Relaxed structures: TiSe2

Biaxial strain was applied to TiSe2 in the (0001) plane. Positive strain is tensile. The atoms and the rest of the lattice relaxed, so that the only stress is the imposed one.

TiSe2 (P63mc), relaxed in LDA (GPAW):
{"group": "P6_3mc", "cell": {"a": 3.434, "c": 11.886}, "sites": [["Se", "2a", 0, 0, 0.1304], ["Se", "2b", "1/3", "2/3", 0.3705], ["Ti", "2b", "1/3", "2/3", 0.9998]]}

TiSe2 (P63mc), -1% biaxial strain in the (0001) plane, relaxed in r2SCAN+D3(BJ) (VASP):
{"group": "P6_3mc", "cell": {"a": 3.501, "c": 12.36}, "sites": [["Se", "2a", 0, 0, 0.1247], ["Se", "2b", "1/3", "2/3", 0.376], ["Ti", "2b", "1/3", "2/3", 0]]}

TiSe2 (P63mc), -1% biaxial strain in the (0001) plane, relaxed in rev-vdW-DF2 (VASP):
{"group": "P6_3mc", "cell": {"a": 3.48, "c": 12.384}, "sites": [["Se", "2a", 0, 0, 0.1271], ["Se", "2b", "1/3", "2/3", 0.3736], ["Ti", "2b", "1/3", "2/3", 0.9999]]}

TiSe2 (P63mc), -2% biaxial strain in the (0001) plane, relaxed in r2SCAN+D3(BJ) (VASP):
{"group": "P6_3mc", "cell": {"a": 3.465, "c": 12.429}, "sites": [["Se", "2a", 0, 0, 0.1252], ["Se", "2b", "1/3", "2/3", 0.3754], ["Ti", "2b", "1/3", "2/3", 0]]}

TiSe2 (P63mc), -2% biaxial strain in the (0001) plane, relaxed in rev-vdW-DF2 (VASP):
{"group": "P6_3mc", "cell": {"a": 3.445, "c": 12.477}, "sites": [["Se", "2a", 0, 0, 0.1273], ["Se", "2b", "1/3", "2/3", 0.3734], ["Ti", "2b", "1/3", "2/3", 0.9999]]}

TiSe2 (P63mc), -3% biaxial strain in the (0001) plane, relaxed in r2SCAN+D3(BJ) (VASP):
{"group": "P6_3mc", "cell": {"a": 3.43, "c": 12.502}, "sites": [["Se", "2a", 0, 0, 0.1257], ["Se", "2b", "1/3", "2/3", 0.3749], ["Ti", "2b", "1/3", "2/3", 0]]}

TiSe2 (P63mc), -3% biaxial strain in the (0001) plane, relaxed in rev-vdW-DF2 (VASP):
{"group": "P6_3mc", "cell": {"a": 3.41, "c": 12.549}, "sites": [["Se", "2a", 0, 0, 0.1278], ["Se", "2b", "1/3", "2/3", 0.3729], ["Ti", "2b", "1/3", "2/3", 0.9999]]}

TiSe2 (P63mc), -3% biaxial strain in the (0001) plane, relaxed in LDA (GPAW):
{"group": "P6_3mc", "cell": {"a": 3.331, "c": 12.154}, "sites": [["Se", "2a", 0, 0, 0.1313], ["Se", "2b", "1/3", "2/3", 0.3695], ["Ti", "2b", "1/3", "2/3", 0.9998]]}

TiSe2 (P63mc), -3% biaxial strain in the (0001) plane, other dimensions held, relaxed in r2SCAN+D3(BJ) (VASP):
{"group": "P6_3mc", "cell": {"a": 3.43, "c": 12.295}, "sites": [["Se", "2a", 0, 0, 0.1275], ["Se", "2b", "1/3", "2/3", 0.3732], ["Ti", "2b", "1/3", "2/3", 0.9999]]}

TiSe2 (P63mc), -3% biaxial strain in the (0001) plane, other dimensions held, relaxed in rev-vdW-DF2 (VASP):
{"group": "P6_3mc", "cell": {"a": 3.41, "c": 12.268}, "sites": [["Se", "2a", 0, 0, 0.1302], ["Se", "2b", "1/3", "2/3", 0.3705], ["Ti", "2b", "1/3", "2/3", 0.9999]]}
